Crystal record: Zr2MnNi2 (Immm)

This crystal was derived from Sc2MnNi2 (Immm) by replacing Sc by Zr.

How was it computed?
The geometry is from r2SCAN (VASP, 500 eV cutoff) under symmetry constraints. Single-point runs followed with SCAN (VASP). Values from PBEsol (VASP) and the machine-learned potential MACE-MPA-0 follow a separate relaxation.

Computing times, on virtual CPUs of a shared Intel Xeon server
Method | k-points | One run
r2SCAN (VASP) | 12×12×12 | not given
PBEsol (VASP) | 12×12×12 | not given
SCAN (VASP) | 12×12×12 | not given
MACE-MPA-0 | n/a | 1.1 s on 1 CPU
PBEsol+DMFT (w2dynamics) | 10×10×10 | 16 min on 8 CPUs
One run is the wall time to compute the 5-atom cell from scratch, at fixed geometry with those k-points, plus any analysis of its bands, orbitals and charges, which differs between methods. DMFT's k-points and times are for primitive cells, which can have fewer atoms, and one run covers its bands and all the iterations of its loop.

r2SCAN tends to overstate a metal's moments. The formation energy's elemental references include antiferromagnetic fcc Mn. Optical values are for the mean permittivity over polarisations, from direct transitions, broadened by 0.1 eV or more, and lack excitons, local fields and phonons. They have a k-mesh of their own (20×20×20), which can leave them a few per cent off. Free electrons have Gaussian fillings of 0.2 eV here, and an assumed damping of 0.1 eV. In tests on known metals, the reflectance of orange or red light was typically 5 points off, but up to 30 in coloured ones such as copper and gold. In tests on known crystals, the index and extinction at 193 nm were typically 0.1 off, and at times 0.6. Bulk Zr2MnNi2 was computed with parallel spins. At its relaxed geometry under PBEsol, one antiparallel start ends within 15 meV per magnetic atom, so the true order is left open. That test may not hold for r2SCAN, which finds much larger moments.

Where are the atoms?
The crystal is orthorhombic (Immm). Its primitive cell in extended XYZ format, in Å:
5
Lattice="-2.0214 2.5876 3.8727 2.0214 -2.5876 3.8727 2.0214 2.5876 -3.8727" pbc="T T T"
Zr 0 0 2.299
Zr 0 0 5.446
Mn 2.021 0 0
Ni 0 1.394 0
Ni 0 3.781 0

What does the calculation predict?
Property | Method and value
Formation energy (eV/atom) | r2SCAN gives −0.343, PBEsol gives −0.283, MACE-MPA-0 gives −0.308
Spin moment per atom (μB) | r2SCAN gives 0.63, PBEsol gives 0.46, SCAN gives 0.69
Volume per atom (Å³) | r2SCAN gives 16.20, PBEsol gives 15.35, MACE-MPA-0 gives 16.12
Reflectance at 589 nm (%) | r2SCAN gives 57.4, PBEsol gives 60.9
Refractive index at 589 nm | r2SCAN gives 3.23, PBEsol gives 3.06
Extinction coefficient at 193 nm | r2SCAN gives 2.07, PBEsol gives 2.18

It has no band gap in r2SCAN. Dynamical mean-field theory (PBEsol+DMFT in w2dynamics; U = 6 eV and J = 0.76 eV on Mn d; U = 8.5 eV and J = 0.93 eV on Ni d) describes the paramagnet at 600 K. Such results depend on U and J. The paramagnet is a bad metal, in which d electrons of Mn scatter too strongly to form quasiparticles, so it has no mass enhancement. It has unscreened d moments of up to 3.1 μB.

What is known of its stability?
At 0 K, MACE-MPA-0 finds no imaginary vibration in a supercell of 40 atoms.